Relaxed structures: Y2V2O7

In Y2V2O7, one V atom in 8 was replaced by Ge, Ru or Pd. All runs used one cell of 44 atoms, in which the atoms and the lattice relaxed.

Ge substituting for V in Y2V2O7 (Fd-3m), 1 in 8, spin-polarized, relaxed in r2SCAN:
{"group": "P2/m", "cell": {"a": 7.057, "b": 7.066, "c": 9.986, "beta": 90.04}, "sites": [["Ge", "1a", 0, 0, 0], ["O", "2m", 0.2468, 0, 0.9231], ["O", "2m", 0.2488, 0, 0.3303], ["O", "2m", 0.2502, 0, 0.6253], ["O", "2n", 0.2482, 0.5, 0.1699], ["O", "2n", 0.2493, 0.5, 0.8746], ["O", "2n", 0.253, 0.5, 0.5785], ["O", "4o", 0.0438, 0.2966, 0.3746], ["O", "4o", 0.047, 0.2003, 0.1236], ["O", "4o", 0.453, 0.2943, 0.3745], ["O", "4o", 0.4568, 0.2042, 0.1254], ["V", "1d", 0.5, 0, 0], ["V", "1f", 0, 0.5, 0.5], ["V", "1h", 0.5, 0.5, 0.5], ["V", "4o", 0.2499, 0.2494, 0.2498], ["Y", "1b", 0, 0.5, 0], ["Y", "1c", 0, 0, 0.5], ["Y", "1e", 0.5, 0.5, 0], ["Y", "1g", 0.5, 0, 0.5], ["Y", "4o", 0.2505, 0.2495, 0.7505]]}

Ge substituting for V in Y2V2O7 (Fd-3m), 1 in 8, spin-polarized, relaxed in PBEsol:
{"group": "P2/m", "cell": {"a": 7.034, "b": 7.033, "c": 9.947, "beta": 90.04}, "sites": [["Ge", "1c", 0, 0, 0.5], ["O", "2m", 0.247, 0, 0.5817], ["O", "2m", 0.2496, 0, 0.1729], ["O", "2m", 0.2512, 0, 0.8759], ["O", "2n", 0.2484, 0.5, 0.3281], ["O", "2n", 0.2491, 0.5, 0.9285], ["O", "2n", 0.2516, 0.5, 0.6261], ["O", "4o", 0.0436, 0.2951, 0.1269], ["O", "4o", 0.0451, 0.2027, 0.3763], ["O", "4o", 0.4484, 0.2001, 0.3765], ["O", "4o", 0.4511, 0.2986, 0.1254], ["V", "1b", 0, 0.5, 0], ["V", "1e", 0.5, 0.5, 0], ["V", "1g", 0.5, 0, 0.5], ["V", "4o", 0.255, 0.2507, 0.248], ["Y", "1a", 0, 0, 0], ["Y", "1d", 0.5, 0, 0], ["Y", "1f", 0, 0.5, 0.5], ["Y", "1h", 0.5, 0.5, 0.5], ["Y", "4o", 0.2406, 0.2473, 0.7479]]}

Ru substituting for V in Y2V2O7 (Fd-3m), 1 in 8, spin-polarized, relaxed in r2SCAN (second run):
{"group": "P2/m", "cell": {"a": 7.081, "b": 7.085, "c": 10.018, "beta": 90.01}, "sites": [["O", "2m", 0.2498, 0, 0.6241], ["O", "2m", 0.2521, 0, 0.3287], ["O", "2m", 0.2532, 0, 0.9138], ["O", "2n", 0.2461, 0.5, 0.5777], ["O", "2n", 0.2516, 0.5, 0.8746], ["O", "2n", 0.2529, 0.5, 0.1719], ["O", "4o", 0.0418, 0.2122, 0.1269], ["O", "4o", 0.0475, 0.2943, 0.3752], ["O", "4o", 0.4511, 0.2031, 0.1241], ["O", "4o", 0.4569, 0.2965, 0.3753], ["Ru", "1a", 0, 0, 0], ["V", "1d", 0.5, 0, 0], ["V", "1f", 0, 0.5, 0.5], ["V", "1h", 0.5, 0.5, 0.5], ["V", "4o", 0.2487, 0.2506, 0.2507], ["Y", "1b", 0, 0.5, 0], ["Y", "1c", 0, 0, 0.5], ["Y", "1e", 0.5, 0.5, 0], ["Y", "1g", 0.5, 0, 0.5], ["Y", "4o", 0.252, 0.2506, 0.7488]]}

Pd substituting for V in Y2V2O7 (Fd-3m), 1 in 8, spin-polarized, relaxed in r2SCAN:
{"group": "P2/m", "cell": {"a": 7.073, "b": 7.086, "c": 10.017, "beta": 90.22}, "sites": [["O", "2m", 0.2504, 0, 0.624], ["O", "2m", 0.2513, 0, 0.3283], ["O", "2m", 0.2563, 0, 0.9131], ["O", "2n", 0.2469, 0.5, 0.5784], ["O", "2n", 0.2517, 0.5, 0.8746], ["O", "2n", 0.2533, 0.5, 0.1728], ["O", "4o", 0.0408, 0.2144, 0.1284], ["O", "4o", 0.0472, 0.2946, 0.3756], ["O", "4o", 0.4493, 0.2025, 0.1238], ["O", "4o", 0.4551, 0.2967, 0.3754], ["Pd", "1a", 0, 0, 0], ["V", "1d", 0.5, 0, 0], ["V", "1f", 0, 0.5, 0.5], ["V", "1h", 0.5, 0.5, 0.5], ["V", "4o", 0.2467, 0.2494, 0.2492], ["Y", "1b", 0, 0.5, 0], ["Y", "1c", 0, 0, 0.5], ["Y", "1e", 0.5, 0.5, 0], ["Y", "1g", 0.5, 0, 0.5], ["Y", "4o", 0.2527, 0.2509, 0.7483]]}

Pd substituting for V in Y2V2O7 (Fd-3m), 1 in 8, spin-polarized, relaxed in PBEsol:
{"group": "P2/m", "cell": {"a": 7.037, "b": 7.059, "c": 9.977, "beta": 90.94}, "sites": [["O", "2m", 0.2467, 0, 0.3276], ["O", "2m", 0.2537, 0, 0.6236], ["O", "2m", 0.2626, 0, 0.9091], ["O", "2n", 0.2504, 0.5, 0.5769], ["O", "2n", 0.252, 0.5, 0.8745], ["O", "2n", 0.2535, 0.5, 0.1775], ["O", "4o", 0.0379, 0.2185, 0.1307], ["O", "4o", 0.0434, 0.296, 0.3762], ["O", "4o", 0.4383, 0.2003, 0.1211], ["O", "4o", 0.4471, 0.2996, 0.3756], ["Pd", "1a", 0, 0, 0], ["V", "1d", 0.5, 0, 0], ["V", "1f", 0, 0.5, 0.5], ["V", "1h", 0.5, 0.5, 0.5], ["V", "4o", 0.2495, 0.248, 0.2458], ["Y", "1b", 0, 0.5, 0], ["Y", "1c", 0, 0, 0.5], ["Y", "1e", 0.5, 0.5, 0], ["Y", "1g", 0.5, 0, 0.5], ["Y", "4o", 0.2454, 0.2518, 0.7464]]}
